Crystal record: RbAg2SbTe4 (I-42m)

This crystal was derived from KAg2SbTe4 (I-42m; itself made from KAg2SbS4 by substitution) by replacing K by Rb.

VASP relaxed the cell in PBEsol, with PBE PAW potentials (Rb_sv, Ag, Sb, Te), a 450 eV cutoff, Gaussian smearing of 0.1 eV. A copy was also relaxed with the machine-learned potential PET-OMAD-S.

Computing times, on virtual CPUs of a shared server
Method | k-points | One run
PBEsol (VASP) | 8×8×8 | 3.1 min on 2 CPUs
PET-OMAD-S | n/a | under 1 s on 1 CPU
One run is the wall time to compute the 8-atom cell from scratch, at fixed geometry with those k-points, plus any analysis of its bands, orbitals and charges, which differs between methods.

The density of states is a broadened average over interpolated bands, and can be 20% or more from the value at the Fermi level itself. The orbitals' densities at the program's own Fermi level add up to more than the PBEsol density of states. Two such values in three are over 10% too low, and some by half.

The crystal is tetragonal (I-42m). Its primitive cell in JSON:
{"lattice_angstrom": [[-3.7311, 3.7311, 5.0544], [3.7311, -3.7311, 5.0544], [3.7311, 3.7311, -5.0544]], "species": ["Rb", "Ag", "Ag", "Sb", "Te", "Te", "Te", "Te"], "fractional": [[0.0, 0.0, 0.0], [0.75, 0.25, 0.5], [0.25, 0.75, 0.5], [0.5, 0.5, 0.0], [0.4565, 0.4565, 0.5842], [0.5435, 0.1277, 0.0], [0.1277, 0.5435, 0.0], [0.8723, 0.8723, 0.4158]]}

Method | Formation energy (eV/atom) | Volume per atom (Å³) | Density of states at E_F (states/eV per atom)
PBEsol | −0.147 | 35.18 | 0.08
PET-OMAD-S | −0.150 | 34.46 | n/a

It has no band gap in PBEsol, and the states at the Fermi level are mainly Te p and Ag d.

At 0 K, PET-OMAD-S finds a vibration that is very soft or unstable.